Crystal record: Fe8Ni8Ga6Si7 (Fm-3m)

The starting structure is that of Mg6Ni16Si7 (Fm-3m), with the Ni on one of its sites replaced by Fe, and Mg replaced by Ga.

VASP relaxed the atoms and the lattice in PBE, with PBE PAW potentials (Si, Fe_pv, Ni_pv, Ga_d), a 520 eV cutoff, Gaussian smearing of 0.1 eV and 4×4×4 k-points along the computed cell's own vectors. The spins are collinear and spin–orbit coupling is left out, so no moment has an orbital part. An atom's moment is the part within a sphere round it, so the atoms' moments needn't add up to the cell's. In a test, such moments on V to Ni lay typically 0.2 to 0.4 μB from measured ordered moments. In a test, a search of spin orders like the one below ended with antiparallel spins for three in four known antiferromagnets, and with parallel ones for seven in eight ferromagnets.

Computing times, on virtual CPUs of a shared server
Method | k-points | Work | Runs | Total CPU time
PBE (VASP) | 4×4×4 | 1 cell of 29 atoms, relaxed | 6 | 18 h
A total includes any relaxation, mostly from another method's geometry, and further runs for band edges, spin states, other properties or references, whose cells and meshes can differ.

The PBE formation energy is against the pure elements, each relaxed by the same method, and has no fitted corrections. In a test on known compounds, such values lay typically 0.05 eV per atom from measured enthalpies, and over 0.18 in one case of ten. It doesn't show whether the crystal is stable against other compounds.

The crystal is cubic, Fm-3m (No. 225), with a = 11.217 Å. These and the sites are of the conventional cell, and the computed one has 29 atoms.

Element | Site | Position | Spin moment in PBE (μB)
Si | 24d | 0, 1/4, 1/4 | −0.03
Si | 4a | 0, 0, 0 | 0.00
Fe | 32f | 0.1526, 0.1526, 0.3474 | 1.49
Ni | 32f | 0.1184, 0.1184, 0.1184 | 0.07
Ga | 24e | 0, 0, 0.2892 | −0.03

Property | Method and value
Net spin moment of the 29-atom cell | PBE gives 12.14 μB
Formation energy | PBE gives −0.276 eV/atom
Volume | PBE gives 12.17 Å³ per atom

In PBE the state given has parallel spins, and no gap or one of under 0.1 eV. Its spins started with sizes of 3 μB on Fe and 1.5 μB on Ni. The crystal was first relaxed from a start with parallel spins, and two other patterns of signs were then tried at that geometry. The first state is the one given. The nearest other had antiparallel spins that cancel, and lay 101 meV per atom of Fe above it. An order that wasn't tried may lie lower. The relaxation kept the symmetry of the atoms and their starting spins. Any distortions of under 0.02 Å were then averaged out.